Relaxed structures: Ta2Co

In Ta2Co, one Co atom in 8 was replaced by Ge, As or Au. All runs used one cell of 24 atoms, in which the atoms and the lattice relaxed.

Ge substituting for Co in Ta2Co (I4/mcm), 1 in 8, relaxed in r2SCAN:
{"group": "I422", "cell": {"a": 8.657, "c": 9.939}, "sites": [["Co", "2b", 0, 0, 0.5], ["Co", "4c", 0, 0.5, 0], ["Co", "4d", 0, 0.5, 0.25], ["Co", "4e", 0, 0, 0.2546], ["Ge", "2a", 0, 0, 0], ["Ta", "16k", 0.0889, 0.2571, 0.8729], ["Ta", "16k", 0.0895, 0.2492, 0.3749]]}

Ge substituting for Co in Ta2Co (I4/mcm), 1 in 8, relaxed in PBEsol:
{"group": "I422", "cell": {"a": 8.626, "c": 9.849}, "sites": [["Co", "2b", 0, 0, 0.5], ["Co", "4c", 0, 0.5, 0], ["Co", "4d", 0, 0.5, 0.25], ["Co", "4e", 0, 0, 0.2548], ["Ge", "2a", 0, 0, 0], ["Ta", "16k", 0.0892, 0.2562, 0.8726], ["Ta", "16k", 0.0899, 0.2499, 0.3752]]}

Ge substituting for Co in Ta2Co (I4/mcm), 1 in 8, relaxed in HSE06:
{"group": "I422", "cell": {"a": 8.623, "c": 9.995}, "sites": [["Co", "2b", 0, 0, 0.5], ["Co", "4c", 0, 0.5, 0], ["Co", "4d", 0, 0.5, 0.25], ["Co", "4e", 0, 0, 0.2548], ["Ge", "2a", 0, 0, 0], ["Ta", "16k", 0.0884, 0.2474, 0.3737], ["Ta", "16k", 0.0886, 0.2594, 0.874]]}

As substituting for Co in Ta2Co (I4/mcm), 1 in 8, relaxed in r2SCAN:
{"group": "I422", "cell": {"a": 8.647, "c": 9.954}, "sites": [["As", "2a", 0, 0, 0], ["Co", "2b", 0, 0, 0.5], ["Co", "4c", 0, 0.5, 0], ["Co", "4d", 0, 0.5, 0.25], ["Co", "4e", 0, 0, 0.2553], ["Ta", "16k", 0.089, 0.2571, 0.8729], ["Ta", "16k", 0.0892, 0.2493, 0.375]]}

As substituting for Co in Ta2Co (I4/mcm), 1 in 8, relaxed in PBEsol:
{"group": "I422", "cell": {"a": 8.617, "c": 9.863}, "sites": [["As", "2a", 0, 0, 0], ["Co", "2b", 0, 0, 0.5], ["Co", "4c", 0, 0.5, 0], ["Co", "4d", 0, 0.5, 0.25], ["Co", "4e", 0, 0, 0.2552], ["Ta", "16k", 0.0893, 0.2561, 0.8725], ["Ta", "16k", 0.0897, 0.25, 0.3753]]}

As substituting for Co in Ta2Co (I4/mcm), 1 in 8, relaxed in HSE06:
{"group": "I422", "cell": {"a": 8.612, "c": 10.007}, "sites": [["As", "2a", 0, 0, 0], ["Co", "2b", 0, 0, 0.5], ["Co", "4c", 0, 0.5, 0], ["Co", "4d", 0, 0.5, 0.25], ["Co", "4e", 0, 0, 0.2554], ["Ta", "16k", 0.0883, 0.2475, 0.3739], ["Ta", "16k", 0.0886, 0.259, 0.874]]}

Au substituting for Co in Ta2Co (I4/mcm), 1 in 8, relaxed in r2SCAN:
{"group": "I422", "cell": {"a": 8.701, "c": 9.943}, "sites": [["Au", "2a", 0, 0, 0], ["Co", "2b", 0, 0, 0.5], ["Co", "4c", 0, 0.5, 0], ["Co", "4d", 0, 0.5, 0.25], ["Co", "4e", 0, 0, 0.2531], ["Ta", "16k", 0.0893, 0.2467, 0.3743], ["Ta", "16k", 0.0902, 0.2617, 0.8719]]}

Au substituting for Co in Ta2Co (I4/mcm), 1 in 8, relaxed in PBEsol:
{"group": "I422", "cell": {"a": 8.668, "c": 9.856}, "sites": [["Au", "2a", 0, 0, 0], ["Co", "2b", 0, 0, 0.5], ["Co", "4c", 0, 0.5, 0], ["Co", "4d", 0, 0.5, 0.25], ["Co", "4e", 0, 0, 0.2535], ["Ta", "16k", 0.0897, 0.2474, 0.3744], ["Ta", "16k", 0.0908, 0.2608, 0.8718]]}

Au substituting for Co in Ta2Co (I4/mcm), 1 in 8, relaxed in HSE06:
{"group": "I422", "cell": {"a": 8.666, "c": 9.999}, "sites": [["Au", "2a", 0, 0, 0], ["Co", "2b", 0, 0, 0.5], ["Co", "4c", 0, 0.5, 0], ["Co", "4d", 0, 0.5, 0.25], ["Co", "4e", 0, 0, 0.2524], ["Ta", "16k", 0.0884, 0.2449, 0.3734], ["Ta", "16k", 0.0895, 0.2637, 0.8729]]}
